Relaxed structures: Hg2Mg3S4Se

Shear strain was applied to Hg2Mg3S4Se between [11-20] and [0001]. The strain is the decrease of the right angle between them, in hundredths of a radian. Indices refer to the conventional cell of the ordered crystal (R3m). Only the atoms relaxed in the strained cells.

Hg2Mg3S4Se (R3m), relaxed in WC (SIESTA):
{"group": "R3m", "cell": {"a": 4.144, "c": 50.136}, "sites": [["Hg", "3a", 0, 0, 0.5974], ["Hg", "3a", 0, 0, 0.9993], ["Mg", "3a", 0, 0, 0.1981], ["Mg", "3a", 0, 0, 0.4035], ["Mg", "3a", 0, 0, 0.8009], ["S", "3a", 0, 0, 0.2471], ["S", "3a", 0, 0, 0.4528], ["S", "3a", 0, 0, 0.6484], ["S", "3a", 0, 0, 0.8501], ["Se", "3a", 0, 0, 0.0525]]}

Hg2Mg3S4Se (R3m), +1.5% shear strain between [11-20] and [0001], relaxed in r2SCAN (VASP):
10
Lattice="2.0613 0.0155 3.5703 4.1226 0.031 0 -1.936 16.7552 1.1901" pbc="T T T"
Hg 4.105 0.041 0.001
Mg 2.114 6.768 1.19
S 2.13 9.215 1.19
Mg 4.161 3.586 2.381
S 4.178 6.037 2.38
Hg 0.082 13.298 2.379
S 0.117 15.851 2.381
Se 2.103 2.693 3.571
Mg 2.127 9.95 3.57
S 2.151 12.392 3.57

Hg2Mg3S4Se (R3m), +1.5% shear strain between [11-20] and [0001], relaxed in PBEsol (VASP):
10
Lattice="2.0559 0.0154 3.561 4.1119 0.0308 0 -1.9309 16.6497 1.187" pbc="T T T"
Mg 2.106 6.726 1.187
S 2.125 9.172 1.187
Hg 2.166 16.664 1.187
Mg 4.143 3.554 2.374
S 4.164 6.003 2.374
Hg 0.091 13.214 2.374
S 0.118 15.752 2.374
Se 2.09 2.648 3.561
Mg 2.122 9.902 3.561
S 2.153 12.346 3.561

Hg2Mg3S4Se (R3m), +1.5% shear strain between [11-20] and [0001], relaxed in WC (SIESTA):
10
Lattice="2.0718 0.0155 3.5884 4.1435 0.0309 0 -1.9458 16.7017 1.1961" pbc="T T T"
Mg 2.123 6.746 1.198
S 2.145 9.215 1.194
Hg 2.172 16.698 1.195
Mg 4.184 3.551 2.396
S 4.198 6.02 2.394
Hg 0.087 13.243 2.39
S 0.11 15.8 2.391
Se 2.115 2.646 3.592
Mg 2.143 9.951 3.585
S 2.165 12.409 3.587

Hg2Mg3S4Se (R3m), +3% shear strain between [11-20] and [0001], relaxed in r2SCAN (VASP):
10
Lattice="2.0613 0.031 3.5703 4.1226 0.0621 0 -1.8107 16.7396 1.1901" pbc="T T T"
Hg 4.088 0.073 0.003
Mg 2.167 6.784 1.19
S 2.199 9.23 1.189
Mg 4.199 3.617 2.381
S 4.233 6.067 2.38
Hg 0.164 13.299 2.378
S 0.235 15.852 2.382
Se 2.144 2.708 3.571
Mg 2.194 9.966 3.569
S 2.241 12.407 3.568

Hg2Mg3S4Se (R3m), +3% shear strain between [11-20] and [0001], relaxed in PBEsol (VASP):
10
Lattice="2.0559 0.0308 3.561 4.1119 0.0617 0 -1.806 16.6343 1.187" pbc="T T T"
Mg 2.156 6.741 1.187
S 2.195 9.188 1.187
Hg 2.274 16.679 1.188
Mg 4.174 3.584 2.375
S 4.217 6.034 2.374
Hg 0.183 13.214 2.372
S 0.234 15.752 2.375
Se 2.125 2.662 3.562
Mg 2.189 9.917 3.56
S 2.25 12.361 3.559

Hg2Mg3S4Se (R3m), +3% shear strain between [11-20] and [0001], relaxed in WC (SIESTA):
10
Lattice="2.0718 0.0309 3.5884 4.1435 0.0619 0 -1.8199 16.6863 1.1961" pbc="T T T"
Mg 2.176 6.762 1.198
S 2.206 9.23 1.193
Hg 2.272 16.714 1.202
Mg 4.238 3.582 2.397
S 4.254 6.051 2.394
Hg 0.172 13.244 2.384
S 0.221 15.8 2.397
Se 2.173 2.66 3.593
Mg 2.198 9.967 3.585
S 2.256 12.424 3.582

Hg2Mg3S4Se (R3m), +4.5% shear strain between [11-20] and [0001], relaxed in r2SCAN (VASP):
10
Lattice="2.0613 0.0466 3.5703 4.1226 0.0931 0 -1.6854 16.7241 1.1901" pbc="T T T"
Hg 4.062 0.105 0.007
Mg 2.224 6.799 1.19
S 2.27 9.245 1.188
Mg 4.241 3.647 2.381
S 4.293 6.098 2.38
Hg 0.245 13.299 2.375
S 0.345 15.852 2.385
Se 2.19 2.722 3.571
Mg 2.262 9.982 3.568
S 2.328 12.423 3.566

Hg2Mg3S4Se (R3m), +4.5% shear strain between [11-20] and [0001], relaxed in PBEsol (VASP):
10
Lattice="2.0559 0.0463 3.561 4.1119 0.0925 0 -1.681 16.6189 1.187" pbc="T T T"
Mg 2.211 6.757 1.187
S 2.266 9.203 1.186
Hg 2.374 16.695 1.189
Mg 4.209 3.614 2.377
S 4.275 6.064 2.375
Hg 0.27 13.215 2.369
S 0.344 15.752 2.376
Se 2.164 2.676 3.564
Mg 2.257 9.934 3.56
S 2.344 12.377 3.557

Hg2Mg3S4Se (R3m), +4.5% shear strain between [11-20] and [0001], relaxed in WC (SIESTA):
10
Lattice="2.0718 0.0464 3.5884 4.1435 0.0928 0 -1.6939 16.6708 1.1961" pbc="T T T"
Mg 2.231 6.777 1.197
S 2.271 9.246 1.193
Hg 2.375 16.73 1.207
Mg 4.277 3.612 2.396
S 4.313 6.081 2.393
Hg 0.262 13.245 2.381
S 0.333 15.801 2.401
Se 2.216 2.673 3.592
Mg 2.26 9.983 3.585
S 2.353 12.44 3.579
